Relaxed structures: SnSi4

In SnSi4, one Si atom in 40 (site 5 of 5) was replaced by Ga, Ge or As. All runs used one cell of 50 atoms, in which the atoms and the lattice relaxed.

SnSi4 (I-4m2), relaxed in r2SCAN+SOC:
{"group": "I-4m2", "cell": {"a": 3.998, "c": 28.482}, "sites": [["Si", "2a", 0, 0, 0], ["Si", "2d", 0, 0.5, 0.75], ["Si", "4e", 0, 0, 0.2036], ["Si", "4e", 0, 0, 0.3887], ["Si", "4f", 0, 0.5, 0.1571], ["Sn", "4f", 0, 0.5, 0.5553]]}

SnSi4 (I-4m2), relaxed in HSE06:
{"group": "I-4m2", "cell": {"a": 3.995, "c": 28.442}, "sites": [["Si", "2a", 0, 0, 0], ["Si", "2d", 0, 0.5, 0.75], ["Si", "4e", 0, 0, 0.2036], ["Si", "4e", 0, 0, 0.3888], ["Si", "4f", 0, 0.5, 0.1571], ["Sn", "4f", 0, 0.5, 0.5553]]}

SnSi4 (I-4m2), relaxed in HISS+SOC:
{"group": "I-4m2", "cell": {"a": 3.979, "c": 28.313}, "sites": [["Si", "2a", 0, 0, 0], ["Si", "2c", 0, 0.5, 0.25], ["Si", "4e", 0, 0, 0.4069], ["Si", "4f", 0, 0.5, 0.0465], ["Si", "4f", 0, 0.5, 0.6391], ["Sn", "4e", 0, 0, 0.1949]]}

Ga substituting for Si (site 5 of 5) in SnSi4 (I-4m2), 1 in 40, relaxed in r2SCAN:
{"group": "I-4", "cell": {"a": 8.945, "c": 28.532}, "sites": [["Ga", "2a", 0, 0, 0], ["Si", "2d", 0, 0.5, 0.75], ["Si", "4e", 0, 0, 0.4073], ["Si", "4f", 0, 0.5, 0.1388], ["Si", "4f", 0, 0.5, 0.5462], ["Si", "8g", 0.0981, 0.3001, 0.4995], ["Si", "8g", 0.0985, 0.3009, 0.0928], ["Si", "8g", 0.0987, 0.7998, 0.6386], ["Si", "8g", 0.0995, 0.8004, 0.8621], ["Si", "8g", 0.0998, 0.8001, 0.25], ["Si", "8g", 0.1014, 0.7972, 0.0464], ["Si", "8g", 0.1019, 0.3002, 0.9073], ["Si", "8g", 0.1019, 0.8004, 0.4539], ["Sn", "4e", 0, 0, 0.1944], ["Sn", "8g", 0.1006, 0.2997, 0.3053], ["Sn", "8g", 0.1015, 0.3002, 0.6946]]}

Ga substituting for Si (site 5 of 5) in SnSi4 (I-4m2), 1 in 40, relaxed in PBEsol:
{"group": "I-4", "cell": {"a": 8.923, "c": 28.444}, "sites": [["Ga", "2a", 0, 0, 0], ["Si", "2d", 0, 0.5, 0.75], ["Si", "4e", 0, 0, 0.4075], ["Si", "4f", 0, 0.5, 0.1387], ["Si", "4f", 0, 0.5, 0.5461], ["Si", "8g", 0.0979, 0.3001, 0.4995], ["Si", "8g", 0.0985, 0.3009, 0.0926], ["Si", "8g", 0.0986, 0.7998, 0.6385], ["Si", "8g", 0.0995, 0.8005, 0.8623], ["Si", "8g", 0.0997, 0.8001, 0.25], ["Si", "8g", 0.1014, 0.7972, 0.0463], ["Si", "8g", 0.102, 0.3002, 0.9075], ["Si", "8g", 0.1021, 0.8005, 0.4539], ["Sn", "4e", 0, 0, 0.1943], ["Sn", "8g", 0.1007, 0.2997, 0.3054], ["Sn", "8g", 0.1016, 0.3003, 0.6945]]}

Ga substituting for Si (site 5 of 5) in SnSi4 (I-4m2), 1 in 40, relaxed in r2SCAN+SOC:
{"group": "I-4", "cell": {"a": 8.944, "c": 28.526}, "sites": [["Ga", "2a", 0, 0, 0], ["Si", "2d", 0, 0.5, 0.75], ["Si", "4e", 0, 0, 0.4073], ["Si", "4f", 0, 0.5, 0.1389], ["Si", "4f", 0, 0.5, 0.5462], ["Si", "8g", 0.0982, 0.3001, 0.4995], ["Si", "8g", 0.0985, 0.3009, 0.0928], ["Si", "8g", 0.0987, 0.7998, 0.6387], ["Si", "8g", 0.0995, 0.8004, 0.862], ["Si", "8g", 0.0998, 0.8001, 0.25], ["Si", "8g", 0.1014, 0.7972, 0.0464], ["Si", "8g", 0.1019, 0.3002, 0.9073], ["Si", "8g", 0.1019, 0.8004, 0.4539], ["Sn", "4e", 0, 0, 0.1945], ["Sn", "8g", 0.1006, 0.2997, 0.3053], ["Sn", "8g", 0.1015, 0.3003, 0.6946]]}

Ga substituting for Si (site 5 of 5) in SnSi4 (I-4m2), 1 in 40, relaxed in HSE06:
{"group": "I-4", "cell": {"a": 8.935, "c": 28.512}, "sites": [["Ga", "2a", 0, 0, 0], ["Si", "2d", 0, 0.5, 0.75], ["Si", "4e", 0, 0, 0.4073], ["Si", "4f", 0, 0.5, 0.139], ["Si", "4f", 0, 0.5, 0.5462], ["Si", "8g", 0.0979, 0.3, 0.4995], ["Si", "8g", 0.0985, 0.3011, 0.0929], ["Si", "8g", 0.0986, 0.7998, 0.6387], ["Si", "8g", 0.0995, 0.8004, 0.862], ["Si", "8g", 0.0998, 0.8001, 0.25], ["Si", "8g", 0.1017, 0.7966, 0.0466], ["Si", "8g", 0.102, 0.3004, 0.9073], ["Si", "8g", 0.1021, 0.8005, 0.4539], ["Sn", "4e", 0, 0, 0.1944], ["Sn", "8g", 0.1007, 0.2997, 0.3053], ["Sn", "8g", 0.1016, 0.3003, 0.6946]]}

Ge substituting for Si (site 5 of 5) in SnSi4 (I-4m2), 1 in 40, relaxed in r2SCAN:
{"group": "I-4", "cell": {"a": 8.949, "c": 28.499}, "sites": [["Ge", "2a", 0, 0, 0], ["Si", "2d", 0, 0.5, 0.75], ["Si", "4e", 0, 0, 0.4071], ["Si", "4f", 0, 0.5, 0.139], ["Si", "4f", 0, 0.5, 0.5464], ["Si", "8g", 0.099, 0.2998, 0.5], ["Si", "8g", 0.0995, 0.8001, 0.6389], ["Si", "8g", 0.0999, 0.8001, 0.8613], ["Si", "8g", 0.1, 0.8, 0.25], ["Si", "8g", 0.1001, 0.3005, 0.0931], ["Si", "8g", 0.1003, 0.3006, 0.9069], ["Si", "8g", 0.1005, 0.8002, 0.4536], ["Si", "8g", 0.1015, 0.7971, 0.0471], ["Sn", "4e", 0, 0, 0.1947], ["Sn", "8g", 0.1002, 0.2999, 0.3052], ["Sn", "8g", 0.1003, 0.3, 0.6948]]}

Ge substituting for Si (site 5 of 5) in SnSi4 (I-4m2), 1 in 40, relaxed in PBEsol:
{"group": "I-4", "cell": {"a": 8.929, "c": 28.399}, "sites": [["Ge", "2a", 0, 0, 0], ["Si", "2d", 0, 0.5, 0.75], ["Si", "4e", 0, 0, 0.4072], ["Si", "4f", 0, 0.5, 0.1388], ["Si", "4f", 0, 0.5, 0.5463], ["Si", "8g", 0.099, 0.2998, 0.5], ["Si", "8g", 0.0995, 0.8002, 0.6386], ["Si", "8g", 0.0998, 0.8002, 0.8615], ["Si", "8g", 0.0999, 0.8, 0.25], ["Si", "8g", 0.1001, 0.3006, 0.093], ["Si", "8g", 0.1003, 0.3007, 0.907], ["Si", "8g", 0.1006, 0.8002, 0.4537], ["Si", "8g", 0.1015, 0.7969, 0.0471], ["Sn", "4e", 0, 0, 0.1946], ["Sn", "8g", 0.1003, 0.2999, 0.3053], ["Sn", "8g", 0.1004, 0.3, 0.6946]]}

Ge substituting for Si (site 5 of 5) in SnSi4 (I-4m2), 1 in 40, relaxed in r2SCAN+SOC:
{"group": "I-4", "cell": {"a": 8.947, "c": 28.499}, "sites": [["Ge", "2a", 0, 0, 0], ["Si", "2d", 0, 0.5, 0.75], ["Si", "4e", 0, 0, 0.407], ["Si", "4f", 0, 0.5, 0.139], ["Si", "4f", 0, 0.5, 0.5464], ["Si", "8g", 0.099, 0.2998, 0.5], ["Si", "8g", 0.0995, 0.8001, 0.6389], ["Si", "8g", 0.0999, 0.8001, 0.8612], ["Si", "8g", 0.1, 0.8, 0.25], ["Si", "8g", 0.1001, 0.3005, 0.0932], ["Si", "8g", 0.1003, 0.3006, 0.9069], ["Si", "8g", 0.1005, 0.8002, 0.4536], ["Si", "8g", 0.1015, 0.7971, 0.0472], ["Sn", "4e", 0, 0, 0.1948], ["Sn", "8g", 0.1002, 0.2999, 0.3052], ["Sn", "8g", 0.1003, 0.3, 0.6948]]}

Ge substituting for Si (site 5 of 5) in SnSi4 (I-4m2), 1 in 40, relaxed in HSE06:
{"group": "I-4", "cell": {"a": 8.941, "c": 28.461}, "sites": [["Ge", "2a", 0, 0, 0], ["Si", "2d", 0, 0.5, 0.75], ["Si", "4e", 0, 0, 0.407], ["Si", "4f", 0, 0.5, 0.1391], ["Si", "4f", 0, 0.5, 0.5464], ["Si", "8g", 0.099, 0.2998, 0.5], ["Si", "8g", 0.0995, 0.8002, 0.639], ["Si", "8g", 0.0998, 0.8001, 0.8612], ["Si", "8g", 0.1, 0.8, 0.25], ["Si", "8g", 0.1001, 0.3006, 0.0932], ["Si", "8g", 0.1004, 0.3006, 0.9068], ["Si", "8g", 0.1005, 0.8002, 0.4536], ["Si", "8g", 0.1016, 0.7969, 0.0472], ["Sn", "4e", 0, 0, 0.1947], ["Sn", "8g", 0.1002, 0.2999, 0.3052], ["Sn", "8g", 0.1004, 0.3, 0.6948]]}

Ge substituting for Si (site 5 of 5) in SnSi4 (I-4m2), 1 in 40, relaxed in HISS+SOC:
{"group": "I-4", "cell": {"a": 8.906, "c": 28.326}, "sites": [["Ge", "2d", 0, 0.5, 0.75], ["Si", "2b", 0, 0, 0.5], ["Si", "4e", 0, 0, 0.1106], ["Si", "4e", 0, 0, 0.2965], ["Si", "4f", 0, 0.5, 0.1568], ["Si", "8g", 0.0991, 0.7998, 0.25], ["Si", "8g", 0.0996, 0.3001, 0.3893], ["Si", "8g", 0.0999, 0.3001, 0.6109], ["Si", "8g", 0.1, 0.3, 0], ["Si", "8g", 0.1001, 0.8005, 0.8434], ["Si", "8g", 0.1003, 0.8006, 0.6567], ["Si", "8g", 0.1005, 0.3002, 0.2035], ["Si", "8g", 0.1014, 0.2972, 0.7972], ["Sn", "4f", 0, 0.5, 0.5551], ["Sn", "8g", 0.1002, 0.7999, 0.055], ["Sn", "8g", 0.1003, 0.8, 0.4449]]}

As substituting for Si (site 5 of 5) in SnSi4 (I-4m2), 1 in 40, relaxed in r2SCAN:
{"group": "I-4", "cell": {"a": 8.958, "c": 28.397}, "sites": [["As", "2a", 0, 0, 0], ["Si", "2d", 0, 0.5, 0.75], ["Si", "4e", 0, 0, 0.4073], ["Si", "4f", 0, 0.5, 0.1383], ["Si", "4f", 0, 0.5, 0.5462], ["Si", "8g", 0.0985, 0.2994, 0.5003], ["Si", "8g", 0.0989, 0.3009, 0.9071], ["Si", "8g", 0.0999, 0.7998, 0.2501], ["Si", "8g", 0.1, 0.8005, 0.4537], ["Si", "8g", 0.1001, 0.8, 0.8614], ["Si", "8g", 0.1003, 0.8002, 0.6384], ["Si", "8g", 0.1015, 0.3002, 0.0928], ["Si", "8g", 0.1033, 0.7934, 0.0478], ["Sn", "4e", 0, 0, 0.1948], ["Sn", "8g", 0.0995, 0.2999, 0.6946], ["Sn", "8g", 0.1001, 0.3002, 0.3054]]}

As substituting for Si (site 5 of 5) in SnSi4 (I-4m2), 1 in 40, relaxed in PBEsol:
{"group": "I-4", "cell": {"a": 8.936, "c": 28.307}, "sites": [["As", "2a", 0, 0, 0], ["Si", "2d", 0, 0.5, 0.75], ["Si", "4e", 0, 0, 0.4075], ["Si", "4f", 0, 0.5, 0.138], ["Si", "4f", 0, 0.5, 0.5462], ["Si", "8g", 0.0985, 0.2994, 0.5003], ["Si", "8g", 0.0987, 0.3009, 0.9072], ["Si", "8g", 0.0999, 0.8005, 0.4537], ["Si", "8g", 0.0999, 0.7998, 0.2501], ["Si", "8g", 0.1001, 0.8, 0.8614], ["Si", "8g", 0.1005, 0.8003, 0.6382], ["Si", "8g", 0.1017, 0.3001, 0.0927], ["Si", "8g", 0.1033, 0.7935, 0.0478], ["Sn", "4e", 0, 0, 0.1947], ["Sn", "8g", 0.0993, 0.2998, 0.6945], ["Sn", "8g", 0.1001, 0.3003, 0.3055]]}

As substituting for Si (site 5 of 5) in SnSi4 (I-4m2), 1 in 40, relaxed in r2SCAN+SOC:
{"group": "I-4", "cell": {"a": 8.957, "c": 28.39}, "sites": [["As", "2a", 0, 0, 0], ["Si", "2d", 0, 0.5, 0.75], ["Si", "4e", 0, 0, 0.4073], ["Si", "4f", 0, 0.5, 0.1383], ["Si", "4f", 0, 0.5, 0.5462], ["Si", "8g", 0.0984, 0.2994, 0.5003], ["Si", "8g", 0.0989, 0.3009, 0.9071], ["Si", "8g", 0.1, 0.7999, 0.2501], ["Si", "8g", 0.1, 0.8005, 0.4537], ["Si", "8g", 0.1001, 0.8, 0.8613], ["Si", "8g", 0.1003, 0.8002, 0.6384], ["Si", "8g", 0.1015, 0.3002, 0.0928], ["Si", "8g", 0.1033, 0.7934, 0.0477], ["Sn", "4e", 0, 0, 0.1948], ["Sn", "8g", 0.0995, 0.2999, 0.6946], ["Sn", "8g", 0.1001, 0.3002, 0.3054]]}

As substituting for Si (site 5 of 5) in SnSi4 (I-4m2), 1 in 40, relaxed in HSE06:
{"group": "I-4", "cell": {"a": 8.964, "c": 28.242}, "sites": [["As", "2a", 0, 0, 0], ["Si", "2d", 0, 0.5, 0.75], ["Si", "4e", 0, 0, 0.4075], ["Si", "4f", 0, 0.5, 0.1381], ["Si", "4f", 0, 0.5, 0.5461], ["Si", "8g", 0.0982, 0.2993, 0.5005], ["Si", "8g", 0.0988, 0.3007, 0.9074], ["Si", "8g", 0.1, 0.8006, 0.4538], ["Si", "8g", 0.1, 0.8002, 0.8615], ["Si", "8g", 0.1001, 0.7998, 0.2501], ["Si", "8g", 0.1005, 0.8002, 0.6382], ["Si", "8g", 0.1016, 0.3001, 0.0925], ["Si", "8g", 0.1031, 0.7937, 0.0473], ["Sn", "4e", 0, 0, 0.1947], ["Sn", "8g", 0.0995, 0.3, 0.6944], ["Sn", "8g", 0.1001, 0.3002, 0.3056]]}
